Relaxed structures: AuCu3Sn2Bi2

One point defect at a time was put into AuCu3Sn2Bi2: Au-on-Cu antisite (next to 1 Au, 1 Cu and 6 Sn); Bi vacancy (next to 3 Au and 3 Cu). The perfect cell has 32 atoms. Its lattice was held, and the atoms relaxed.

AuCu3Sn2Bi2 (P3m1), relaxed in r2SCAN:
{"group": "P3m1", "cell": {"a": 4.319, "c": 10.436}, "sites": [["Au", "1a", 0, 0, 0.4903], ["Bi", "1b", "1/3", "2/3", 0.6373], ["Bi", "1c", "2/3", "1/3", 0.884], ["Cu", "1a", 0, 0, 0.0075], ["Cu", "1a", 0, 0, 0.2406], ["Cu", "1a", 0, 0, 0.7592], ["Sn", "1b", "1/3", "2/3", 0.1275], ["Sn", "1c", "2/3", "1/3", 0.3537]]}

A neutral Au-on-Cu antisite (next to 1 Au, 1 Cu and 6 Sn) in AuCu3Sn2Bi2 (P3m1), 32-atom cell, relaxed in r2SCAN:
{"group": "P3m1", "cell": {"a": 8.638, "c": 10.436}, "sites": [["Au", "1a", 0, 0, 0.4992], ["Au", "1a", 0, 0, 0.7624], ["Au", "3d", 0.5014, 0.0029, 0.5088], ["Bi", "1b", "1/3", "2/3", 0.364], ["Bi", "1c", "2/3", "1/3", 0.1174], ["Bi", "3d", 0.1676, 0.3353, 0.117], ["Bi", "3d", 0.3363, 0.1681, 0.3609], ["Cu", "1a", 0, 0, 0.0047], ["Cu", "1a", 0, 0, 0.2426], ["Cu", "3d", 0.0001, 0.5001, 0.759], ["Cu", "3d", 0.0015, 0.5007, 0.2404], ["Cu", "3d", 0.0027, 0.5014, 0.9929], ["Sn", "1b", "1/3", "2/3", 0.8707], ["Sn", "1c", "2/3", "1/3", 0.6467], ["Sn", "3d", 0.1699, 0.3398, 0.6405], ["Sn", "3d", 0.3436, 0.1718, 0.8779]]}

A neutral Au-on-Cu antisite (next to 1 Au, 1 Cu and 6 Sn) in AuCu3Sn2Bi2 (P3m1), 32-atom cell, relaxed in PBEsol:
{"group": "P3m1", "cell": {"a": 8.594, "c": 10.329}, "sites": [["Au", "1a", 0, 0, 0.4988], ["Au", "1a", 0, 0, 0.7619], ["Au", "3d", 0.5016, 0.0031, 0.5079], ["Bi", "1b", "1/3", "2/3", 0.364], ["Bi", "1c", "2/3", "1/3", 0.1175], ["Bi", "3d", 0.1676, 0.3353, 0.117], ["Bi", "3d", 0.336, 0.168, 0.3609], ["Cu", "1a", 0, 0, 0.0048], ["Cu", "1a", 0, 0, 0.2426], ["Cu", "3d", 0.0003, 0.5001, 0.7588], ["Cu", "3d", 0.0014, 0.5007, 0.2408], ["Cu", "3d", 0.0027, 0.5013, 0.9936], ["Sn", "1b", "1/3", "2/3", 0.8724], ["Sn", "1c", "2/3", "1/3", 0.6456], ["Sn", "3d", 0.1699, 0.3398, 0.6392], ["Sn", "3d", 0.3432, 0.1716, 0.8792]]}

A neutral Bi vacancy (next to 3 Au and 3 Cu) in AuCu3Sn2Bi2 (P3m1), 32-atom cell, relaxed in r2SCAN:
{"group": "P3m1", "cell": {"a": 8.638, "c": 10.436}, "sites": [["Au", "1c", "2/3", "1/3", 0.5133], ["Au", "3d", 0.1657, 0.3314, 0.5053], ["Bi", "1b", "1/3", "2/3", 0.111], ["Bi", "3d", 0.3257, 0.1628, 0.1229], ["Bi", "3d", 0.5014, 0.0028, 0.3638], ["Cu", "1c", "2/3", "1/3", 0.2393], ["Cu", "1c", "2/3", "1/3", 0.7606], ["Cu", "1c", "2/3", "1/3", 0.9971], ["Cu", "3d", 0.1652, 0.3304, 0.7588], ["Cu", "3d", 0.1661, 0.3322, 0.9932], ["Cu", "3d", 0.1683, 0.3365, 0.2432], ["Sn", "1a", 0, 0, 0.8719], ["Sn", "1b", "1/3", "2/3", 0.6499], ["Sn", "3d", 0.3273, 0.1637, 0.6381], ["Sn", "3d", 0.5007, 0.0013, 0.8726]]}

A neutral Bi vacancy (next to 3 Au and 3 Cu) in AuCu3Sn2Bi2 (P3m1), 32-atom cell, relaxed in PBEsol:
{"group": "P3m1", "cell": {"a": 8.594, "c": 10.329}, "sites": [["Au", "1c", "2/3", "1/3", 0.5116], ["Au", "3d", 0.1648, 0.3296, 0.5045], ["Bi", "1b", "1/3", "2/3", 0.1133], ["Bi", "3d", 0.3264, 0.1632, 0.1222], ["Bi", "3d", 0.501, 0.0019, 0.3639], ["Cu", "1c", "2/3", "1/3", 0.2405], ["Cu", "1c", "2/3", "1/3", 0.7601], ["Cu", "1c", "2/3", "1/3", 0.9974], ["Cu", "3d", 0.1655, 0.3311, 0.7585], ["Cu", "3d", 0.1664, 0.3328, 0.9939], ["Cu", "3d", 0.1672, 0.3344, 0.2435], ["Sn", "1a", 0, 0, 0.873], ["Sn", "1b", "1/3", "2/3", 0.6459], ["Sn", "3d", 0.3282, 0.1641, 0.6379], ["Sn", "3d", 0.5007, 0.0014, 0.8739]]}
